Relaxed structures: InGaSe2

The amount of Pb in InGaSe2 was varied, by putting it in place of one Ga atom in cells of 28 and 16 atoms. In each cell the atoms and the lattice relaxed.

Pb substituting for Ga in InGaSe2 (R3m), 14.3% Pb, spin-polarized, relaxed in PBE+D3(BJ) (VASP):
{"group": "R3", "cell": {"a": 10.454, "c": 24.46}, "sites": [["Ga", "9b", 0.0454, 0.2348, 0.8099], ["Ga", "9b", 0.1368, 0.7038, 0.1429], ["In", "3a", 0, 0, 0.2599], ["In", "9b", 0.0478, 0.2393, 0.9174], ["In", "9b", 0.1395, 0.711, 0.2503], ["Pb", "3a", 0, 0, 0.1362], ["Se", "3a", 0, 0, 0.7654], ["Se", "3a", 0, 0, 0.9717], ["Se", "9b", 0.0379, 0.2339, 0.432], ["Se", "9b", 0.0435, 0.2357, 0.638], ["Se", "9b", 0.1159, 0.7231, 0.7578], ["Se", "9b", 0.1369, 0.7158, 0.9752]]}

Pb substituting for Ga in InGaSe2 (R3m), 25% Pb, relaxed in PBE+D3(BJ) (VASP):
{"group": "R3m", "cell": {"a": 7.967, "c": 24.587}, "sites": [["Ga", "9b", 0.0067, 0.5033, 0.9995], ["In", "3a", 0, 0, 0.1205], ["In", "9b", 0.0042, 0.5021, 0.1068], ["Pb", "3a", 0, 0, 0.9981], ["Se", "3a", 0, 0, 0.6248], ["Se", "3a", 0, 0, 0.8252], ["Se", "9b", 0.1739, 0.3479, 0.1652], ["Se", "9b", 0.183, 0.3659, 0.9492]]}
